Computed properties of Sn2Si3C2Ge3 (R3m)

The starting structure is that of SiGe (F-43m), with 2/5 of the Si replaced by Sn and 2/5 of the Ge replaced by C in one ordered arrangement.

How was it computed?
VASP relaxed the cell in PBEsol, with PBE PAW potentials (C, Si, Ge_d, Sn_d), a 520 eV cutoff, Gaussian smearing of 0.1 eV. A copy was also relaxed with the machine-learned potential SevenNet-l3i5.

Computing times, on virtual CPUs of a shared server
Method | k-points | One run
PBEsol (VASP) | 10×10×10 | 3.3 min on 12 CPUs
r2SCAN (VASP) | 10×10×10 | 7.2 min on 12 CPUs
SevenNet-l3i5 | n/a | under 1 s on 1 CPU
One run is the wall time to compute the 10-atom cell from scratch, at fixed geometry with those k-points, plus any analysis of its bands, orbitals and charges, which differs between methods.

The density of states is a broadened average over interpolated bands, and can be 20% or more from the value at the Fermi level itself. The formation energy's elemental references include diamond-cubic C.

What does the calculation predict?
Property | PBEsol | SevenNet-l3i5
Formation energy (eV/atom) | 0.472 | 0.424
Volume per atom (Å³) | 19.01 | 19.18
Bulk modulus (GPa) | n/a | 65
Density of states at E_F (states/eV per atom) | 0.18 | n/a

It has no band gap in PBEsol.

What is known of its stability?
At 0 K, SevenNet-l3i5 finds it unstable, with imaginary vibration in a supercell of 40 atoms (down to 85i cm⁻¹). In PBEsol it is unstable against its elements.

Where are the atoms?
The crystal is trigonal (R3m). Its primitive cell in extended XYZ format, in Å:
10
Lattice="1.8703 -3.2394 0 1.8703 3.2394 0 -1.8703 1.0798 15.6917" pbc="T T T"
C 0 0 11.72
C 1.87 -1.08 5.61
Si 1.87 1.08 15.466
Si 0 2.16 12.195
Si 0 0 9.818
Ge 0 2.16 14.589
Ge 1.87 1.08 8.937
Ge 0 0 2.139
Sn 1.87 1.08 6.314
Sn 1.87 -1.08 3.44